Relaxed structures: TiNi3Si4

One point defect at a time was put into TiNi3Si4: Si vacancy (site 2 of 4); Ni-on-Ti antisite; Ti interstitial. The perfect cell has 32 atoms. Its lattice was held, and the atoms relaxed.

TiNi3Si4 (Pm), relaxed in r2SCAN:
{"group": "Pm", "cell": {"a": 5.584, "b": 2.938, "c": 6.257, "beta": 91.09}, "sites": [["Ni", "1a", 0.993, 0, 0.8128], ["Ni", "1b", 0.5053, 0.5, 0.316], ["Ni", "1b", 0.9842, 0.5, 0.1879], ["Si", "1a", 0.1878, 0, 0.4092], ["Si", "1a", 0.6722, 0, 0.0704], ["Si", "1b", 0.3055, 0.5, 0.9652], ["Si", "1b", 0.8471, 0.5, 0.5455], ["Ti", "1a", 0.505, 0, 0.693]]}

TiNi3Si4 (Pm), relaxed in PBEsol:
{"group": "Pm", "cell": {"a": 5.615, "b": 2.889, "c": 6.238, "beta": 90.79}, "sites": [["Ni", "1a", 0.9953, 0, 0.8147], ["Ni", "1b", 0.5062, 0.5, 0.3169], ["Ni", "1b", 0.9824, 0.5, 0.1868], ["Si", "1a", 0.1892, 0, 0.4101], ["Si", "1a", 0.6738, 0, 0.067], ["Si", "1b", 0.3046, 0.5, 0.9665], ["Si", "1b", 0.8442, 0.5, 0.5463], ["Ti", "1a", 0.5044, 0, 0.6917]]}

TiNi3Si4 (Pm), relaxed in r2SCAN+rVV10:
{"group": "Pm", "cell": {"a": 5.582, "b": 2.92, "c": 6.25, "beta": 91.05}, "sites": [["Ni", "1a", 0.9933, 0, 0.8134], ["Ni", "1b", 0.5054, 0.5, 0.3161], ["Ni", "1b", 0.984, 0.5, 0.1873], ["Si", "1a", 0.188, 0, 0.4096], ["Si", "1a", 0.6725, 0, 0.0697], ["Si", "1b", 0.3054, 0.5, 0.9657], ["Si", "1b", 0.8467, 0.5, 0.5452], ["Ti", "1a", 0.5049, 0, 0.6929]]}

A neutral Si vacancy (site 2 of 4) in TiNi3Si4 (Pm), 32-atom cell, relaxed in r2SCAN:
31
Lattice="-5.5833 5.8754 0.0538 -5.5833 -5.8754 0.0538 5.5241 0 6.2027" pbc="T T T"
Si -1.884 0 0.311
Si -7.351 -2.976 0.489
Si -7.351 2.976 0.489
Si -7.429 0 0.669
Ni -5.733 -4.466 1.18
Ni -5.733 4.466 1.18
Ni -5.645 -1.485 1.305
Ni -5.645 1.485 1.305
Ni -2.703 -4.269 2.014
Ni -2.806 -1.448 1.973
Ni -2.806 1.448 1.973
Ni -2.703 4.269 2.014
Si -4.599 -3.088 2.641
Si -4.599 3.088 2.641
Si -4.551 0 2.702
Si -0.805 -1.269 3.37
Si -0.805 1.269 3.37
Si -6.492 -1.435 3.516
Si -6.492 1.435 3.516
Ti 2.389 0 4.058
Ti -2.764 -2.867 4.342
Ti -2.764 2.867 4.342
Ti -2.746 0 4.441
Ni -0.064 -2.878 4.989
Ni -0.064 2.878 4.989
Ni -5.672 0 5.132
Ni -0.105 0 5.293
Si 1.653 -1.485 6.002
Si 1.653 1.485 6.002
Si -3.93 -1.479 6.135
Si -3.93 1.479 6.135

A neutral Si vacancy (site 2 of 4) in TiNi3Si4 (Pm), 32-atom cell, relaxed in PBEsol:
31
Lattice="-5.6144 5.7774 0.0386 -5.6144 -5.7774 0.0386 5.5717 0 6.1989" pbc="T T T"
Si -1.885 0 0.281
Si -7.385 -2.916 0.452
Si -7.385 2.916 0.452
Si -7.443 0 0.612
Ni -5.767 -4.396 1.156
Ni -5.767 4.396 1.156
Ni -5.679 -1.455 1.28
Ni -5.679 1.455 1.28
Ni -2.712 -4.223 2.007
Ni -2.814 -1.415 1.968
Ni -2.814 1.415 1.968
Ni -2.712 4.223 2.007
Si -4.596 -3.035 2.61
Si -4.596 3.035 2.61
Si -4.57 0 2.707
Si -0.813 -1.276 3.355
Si -0.813 1.276 3.355
Si -6.542 -1.423 3.5
Si -6.542 1.423 3.5
Ti 2.405 0 4.042
Ti -2.784 -2.805 4.317
Ti -2.784 2.805 4.317
Ti -2.74 0 4.411
Ni -0.042 -2.836 5
Ni -0.042 2.836 5
Ni -5.668 0 5.106
Ni -0.082 0 5.266
Si 1.675 -1.466 6
Si 1.675 1.466 6
Si -3.942 -1.448 6.115
Si -3.942 1.448 6.115

A neutral Si vacancy (site 2 of 4) in TiNi3Si4 (Pm), 32-atom cell, relaxed in r2SCAN+rVV10:
31
Lattice="-5.582 5.8396 0.0518 -5.582 -5.8396 0.0518 5.525 0 6.1983" pbc="T T T"
Si -1.882 0 0.305
Si -7.349 -2.955 0.485
Si -7.349 2.955 0.485
Si -7.421 0 0.654
Ni -5.731 -4.441 1.176
Ni -5.731 4.441 1.176
Ni -5.644 -1.475 1.299
Ni -5.644 1.475 1.299
Ni -2.704 -4.254 2.012
Ni -2.804 -1.438 1.973
Ni -2.804 1.438 1.973
Ni -2.704 4.254 2.012
Si -4.593 -3.068 2.637
Si -4.593 3.068 2.637
Si -4.55 0 2.703
Si -0.802 -1.264 3.364
Si -0.802 1.264 3.364
Si -6.494 -1.425 3.509
Si -6.494 1.425 3.509
Ti 2.38 0 4.051
Ti -2.763 -2.85 4.336
Ti -2.763 2.85 4.336
Ti -2.742 0 4.432
Ni -0.061 -2.863 4.989
Ni -0.061 2.863 4.989
Ni -5.666 0 5.129
Ni -0.101 0 5.287
Si 1.654 -1.478 6
Si 1.654 1.478 6
Si -3.928 -1.467 6.128
Si -3.928 1.467 6.128

A neutral Ni-on-Ti antisite in TiNi3Si4 (Pm), 32-atom cell, relaxed in r2SCAN:
32
Lattice="-5.5833 5.8754 0.0538 -5.5833 -5.8754 0.0538 5.5241 0 6.2027" pbc="T T T"
Si -1.778 0 0.379
Si -7.364 -2.988 0.521
Si -7.455 0 0.516
Si -7.364 2.988 0.521
Ni -5.712 -1.395 1.241
Ni -5.712 1.395 1.241
Ni -5.603 -4.464 1.268
Ni -5.603 4.464 1.268
Ni -2.788 -1.385 1.945
Ni -2.788 1.385 1.945
Ni -2.799 -4.36 1.996
Ni -2.799 4.36 1.996
Si -4.583 -2.871 2.606
Si -4.583 2.871 2.606
Si -4.62 0 2.694
Si 1.141 0 2.717
Si -0.893 -1.443 3.406
Si -0.893 1.443 3.406
Si -6.568 -1.435 3.504
Si -6.568 1.435 3.504
Ti -2.809 -2.944 4.351
Ti -2.802 0 4.353
Ni 2.782 0 4.373
Ti -2.809 2.944 4.351
Ni -0.086 -2.938 5.043
Ni -0.086 2.938 5.043
Ni -5.674 0 5.111
Ni -0.046 0 5.095
Si 1.639 -1.468 5.985
Si 1.639 1.468 5.985
Si -3.93 -1.469 6.052
Si -3.93 1.469 6.052

A neutral Ni-on-Ti antisite in TiNi3Si4 (Pm), 32-atom cell, relaxed in PBEsol:
32
Lattice="-5.6144 5.7774 0.0386 -5.6144 -5.7774 0.0386 5.5717 0 6.1989" pbc="T T T"
Si -1.786 0 0.361
Si -7.401 -2.924 0.481
Si -7.474 0 0.472
Si -7.401 2.924 0.481
Ni -5.65 -4.39 1.236
Ni -5.74 -1.385 1.216
Ni -5.74 1.385 1.216
Ni -5.65 4.39 1.236
Ni -2.801 -1.374 1.937
Ni -2.801 1.374 1.937
Ni -2.805 -4.301 1.994
Ni -2.805 4.301 1.994
Si -4.589 -2.836 2.588
Si -4.589 2.836 2.588
Si -4.627 0 2.678
Si 1.148 0 2.724
Si -0.904 -1.429 3.396
Si -0.904 1.429 3.396
Si -6.602 -1.426 3.479
Si -6.602 1.426 3.479
Ti -2.817 -2.877 4.321
Ti -2.802 0 4.323
Ti -2.817 2.877 4.321
Ni 2.817 0 4.357
Ni -0.061 -2.891 5.052
Ni -5.685 0 5.088
Ni -0.026 0 5.086
Ni -0.061 2.891 5.052
Si -3.944 -1.432 6.03
Si 1.659 -1.449 5.974
Si -3.944 1.432 6.03
Si 1.659 1.449 5.974

A neutral Ni-on-Ti antisite in TiNi3Si4 (Pm), 32-atom cell, relaxed in r2SCAN+rVV10:
32
Lattice="-5.582 5.8396 0.0518 -5.582 -5.8396 0.0518 5.525 0 6.1983" pbc="T T T"
Si -1.778 0 0.374
Si -7.362 -2.967 0.514
Si -7.45 0 0.509
Si -7.362 2.967 0.514
Ni -5.709 -1.391 1.234
Ni -5.709 1.391 1.234
Ni -5.604 -4.436 1.261
Ni -5.604 4.436 1.261
Ni -2.788 -1.38 1.943
Ni -2.788 1.38 1.943
Ni -2.799 -4.336 1.995
Ni -2.799 4.336 1.995
Si -4.58 -2.856 2.606
Si -4.58 2.856 2.606
Si -4.616 0 2.69
Si 1.141 0 2.72
Si -0.895 -1.433 3.4
Si -0.895 1.433 3.4
Si -6.565 -1.429 3.495
Si -6.565 1.429 3.495
Ti -2.807 -2.926 4.344
Ti -2.8 0 4.347
Ti -2.807 2.926 4.344
Ni 2.788 0 4.366
Ni -0.082 -2.919 5.043
Ni -0.082 2.919 5.043
Ni -5.671 0 5.106
Ni -0.047 0 5.096
Si -3.928 -1.458 6.047
Si 1.641 -1.458 5.981
Si -3.928 1.458 6.047
Si 1.641 1.458 5.981
